Relaxed structures: In3Te4

The amount of Sc in In3Te4 was varied, by putting it in place of one In atom (site 1 of 2) in cells of 28 and 14 atoms. In each cell the atoms and the lattice relaxed.

Sc substituting for In (site 1 of 2) in In3Te4 (R-3m), 8.33% Sc, relaxed in r2SCAN+rVV10:
{"group": "R-3m", "cell": {"a": 8.547, "c": 41.359}, "sites": [["In", "6c", 0, 0, 0.4307], ["In", "9e", 0, 0.5, 0], ["In", "18h", 0.0027, 0.5014, 0.5754], ["Sc", "3a", 0, 0, 0], ["Te", "6c", 0, 0, 0.1277], ["Te", "6c", 0, 0, 0.2908], ["Te", "18h", 0.0068, 0.5034, 0.8721], ["Te", "18h", 0.0077, 0.5039, 0.7083]]}

Sc substituting for In (site 1 of 2) in In3Te4 (R-3m), 8.33% Sc, relaxed in rVV10:
{"group": "R-3m", "cell": {"a": 8.752, "c": 41.163}, "sites": [["In", "6c", 0, 0, 0.432], ["In", "9e", 0, 0.5, 0], ["In", "18h", 0.0024, 0.5012, 0.5729], ["Sc", "3a", 0, 0, 0], ["Te", "6c", 0, 0, 0.1314], ["Te", "6c", 0, 0, 0.2897], ["Te", "18h", 0.0053, 0.5027, 0.8689], ["Te", "18h", 0.0117, 0.5059, 0.709]]}

Sc substituting for In (site 1 of 2) in In3Te4 (R-3m), 16.7% Sc, relaxed in r2SCAN+rVV10:
14
Lattice="2.1213 3.6742 0 -2.1213 3.6742 0 -2.1213 -1.2247 27.7749" pbc="T T T"
Sc 0 0 0
Te 0 4.899 1.666
In 0 2.449 3.975
Te -2.121 3.674 5.431
Te 0 4.899 8.572
In 0 2.449 10.052
Te -2.121 3.674 12.128
In -2.121 1.225 13.887
Te 0 2.449 15.647
In -2.121 3.674 17.723
Te -2.121 1.225 19.203
Te 0 2.449 22.344
In -2.121 3.674 23.8
Te -2.121 1.225 26.109

Sc substituting for In (site 1 of 2) in In3Te4 (R-3m), 16.7% Sc, relaxed in rVV10:
14
Lattice="2.1738 3.7652 0 -2.1738 3.7652 0 -2.1738 -1.2551 27.6337" pbc="T T T"
Sc 0 0 0
Te 0 5.02 1.644
In 0 2.51 4.035
Te -2.174 3.765 5.53
Te 0 5.02 8.394
In 0 2.51 9.916
Te -2.174 3.765 12.023
In -2.174 1.255 13.817
Te 0 2.51 15.61
In -2.174 3.765 17.718
Te -2.174 1.255 19.24
Te 0 2.51 22.104
In -2.174 3.765 23.598
Te -2.174 1.255 25.99
